Crystal record: ZnGd3O (R-3m)

ZnGd3O was modelled from MgGd3O (Pm-3m) by replacing Mg by Zn.

How was it computed?
The DFT code relaxed the cell in PBEsol, with the DFT code's soft PAW datasets, plane waves to 420 eV, Gaussian smearing of 0.1 eV. A copy was also relaxed with the hybrid HSE06.

Computing times, on virtual CPUs of a shared AMD EPYC server
Method | k-points | One run
PBEsol | 7×7×7 | 71 s on 1 CPU
r2SCAN | 7×7×7 | 78 s on 2 CPUs
HSE06 | 7×7×7 | 52 s on 16 CPUs
One run is the wall time to compute the 10-atom cell from scratch, at fixed geometry with those k-points, plus any analysis of its bands, orbitals and charges, which differs between methods.

A machine-learned potential finds that this structure, once disturbed, distorts and gains at least 24 meV per atom. The relaxed crystal lies within 0.1 Å of the higher symmetry Pm-3m. In a test of crystals so near a higher symmetry, about one in twenty had stopped over 1 meV per atom short of its minimum. PBEsol: Without U the 4f levels lie too near the Fermi level. HSE06: An open 4f shell can settle in one of several states, which need not be the lowest. HSE06 tends to make a metal's bands too wide and its moments too large, so a GGA is often nearer to measurement. The density of states is a broadened average over interpolated bands, and can be 20% or more from the value at the Fermi level itself. Bulk ZnGd3O was computed with one antiparallel order, which can lower its symmetry. At its relaxed geometry under PBEsol, the parallel order ends about 15 meV per magnetic atom higher, and no other order was tried.

What does the calculation predict?
Method | Formation energy (eV/atom) | Volume per atom (Å³) | Bulk modulus (GPa) | Density of states within 0.4 eV of E_F (states/eV per atom)
PBEsol | −1.306 | 20.88 | 81 | 1.03
HSE06 | −1.212 | 22.03 | n/a | 0.52

It has no band gap in PBEsol. It has none in HSE06 either.

What is known of its stability?
At 0 K, PBEsol finds it unstable, with imaginary vibration at the zone centre (down to 38i cm⁻¹).

Where are the atoms?
data_ZnGd3O
_symmetry_space_group_name_H-M 'R-3m'
_symmetry_Int_Tables_number 166
_cell_length_a 6.646
_cell_length_b 6.646
_cell_length_c 8.189
_cell_angle_alpha 90
_cell_angle_beta 90
_cell_angle_gamma 120
loop_
_atom_site_label
_atom_site_fract_x
_atom_site_fract_y
_atom_site_fract_z
O1 0 0 0.5
Zn1 0 0 0
Gd1 0 0.5 0